Crystal record: CrCo2Ge (P4/mmm)

This crystal was modelled from MnCo2Ge (P4/mmm) by replacing Mn by Cr.

VASP relaxed the cell in PBEsol, with PBE PAW potentials (Cr_pv, Co, Ge_d), a 500 eV cutoff, Gaussian smearing of 0.1 eV. That geometry also served for MS-B86bl (VASP). A copy was also relaxed with r2SCAN (GPAW).

Computing times, on virtual CPUs of a shared Intel Xeon server
Method | k-points | One run
PBEsol (VASP) | 10×10×14 | not given
MS-B86bl (VASP) | 10×10×14 | not given
r2SCAN (GPAW) | 10×10×14 | 3 min on 8 CPUs
PBEsol+DMFT (w2dynamics) | 22×16×16 | not given
One run is the wall time to compute the 4-atom cell from scratch, at fixed geometry with those k-points, plus any analysis of its bands, orbitals and charges, which differs between methods. DMFT's k-points and times are for primitive cells, which can have fewer atoms, and one run covers its bands and all the iterations of its loop.

The Fermi velocity is from interpolated bands, which at times puts it 10 to 20% too low. MS-B86bl is a meta-GGA “made simple”, meant for molecules on metals. The density of states is a broadened average over interpolated bands, and can be 20% or more from the value at the Fermi level itself. The spins were started parallel, and another order may lie lower. The k-mesh alone can make changes of about 3% in the density of states, so its trend here is hardly resolved.

The crystal is tetragonal (P4/mmm). Its primitive cell in extended XYZ format, in Å:
4
Lattice="3.9169 0 0 0 3.9169 0 0 0 2.9671" pbc="T T T"
Cr 0 0 0
Co 0 1.958 1.484
Co 1.958 0 1.484
Ge 1.958 1.958 0

Formation energy (eV/atom): PBEsol gives −0.081, r2SCAN gives −0.032
Spin moment per atom (μB): PBEsol gives 1.00, MS-B86bl gives 1.00, r2SCAN gives 1.00
Volume per atom (Å³): PBEsol gives 11.38, r2SCAN gives 11.61
Density of states at E_F (states/eV per atom): PBEsol gives 0.50, MS-B86bl gives 0.35, r2SCAN gives 0.41
Highest phonon at Γ (cm⁻¹): PBEsol gives 300
Mean Fermi velocity (10⁵ m/s): PBEsol gives 2.4, MS-B86bl gives 3.3, r2SCAN gives 3.0

It has no band gap in PBEsol, and the states at the Fermi level are mainly Cr d and Co d. The machine-learned potential SevenNet-0 has no result, as it relaxes the crystal to another structure. Dynamical mean-field theory (PBEsol+DMFT in w2dynamics; U = 7.3 eV and J = 0.88 eV on Co d; U = 4.5 eV and J = 0.7 eV on Cr d) describes the paramagnet at 600 K. Such results depend on U and J. The paramagnet is a bad metal, in which d electrons of Cr scatter too strongly to form quasiparticles, so it has no mass enhancement. It has unscreened d moments of up to 2.9 μB.

At 0 K, PBEsol finds no imaginary vibration at the zone centre.